Relaxed structures: TiNbSi4

Biaxial strain was applied to TiNbSi4 in the (001) plane. Positive strain is tensile. Indices refer to the conventional cell of the ordered crystal (F222). The atoms and the rest of the lattice relaxed, so that the only stress is the imposed one.

TiNbSi4 (F222), -0.75% biaxial strain in the (001) plane, relaxed in PBEsol (VASP):
{"group": "F222", "cell": {"a": 4.741, "b": 8.183, "c": 8.608}, "sites": [["Nb", "4d", 0.25, 0.25, 0.75], ["Si", "8f", 0, 0.1562, 0], ["Si", "8i", 0.25, 0.0882, 0.25], ["Ti", "4b", 0, 0, 0.5]]}

TiNbSi4 (F222), -1.5% biaxial strain in the (001) plane, relaxed in PBEsol (VASP):
{"group": "F222", "cell": {"a": 4.706, "b": 8.121, "c": 8.632}, "sites": [["Nb", "4d", 0.25, 0.25, 0.75], ["Si", "8f", 0, 0.1565, 0], ["Si", "8i", 0.25, 0.0881, 0.25], ["Ti", "4b", 0, 0, 0.5]]}

TiNbSi4 (F222), -2.25% biaxial strain in the (001) plane, relaxed in PBEsol (VASP):
{"group": "F222", "cell": {"a": 4.67, "b": 8.059, "c": 8.657}, "sites": [["Nb", "4d", 0.25, 0.25, 0.75], ["Si", "8f", 0, 0.1568, 0], ["Si", "8i", 0.25, 0.088, 0.25], ["Ti", "4b", 0, 0, 0.5]]}

TiNbSi4 (F222), -2.25% biaxial strain in the (001) plane, other dimensions held, relaxed in PBEsol (VASP):
{"group": "F222", "cell": {"a": 4.67, "b": 8.059, "c": 8.584}, "sites": [["Nb", "4d", 0.25, 0.25, 0.75], ["Si", "8f", 0, 0.1568, 0], ["Si", "8i", 0.25, 0.0879, 0.25], ["Ti", "4b", 0, 0, 0.5]]}
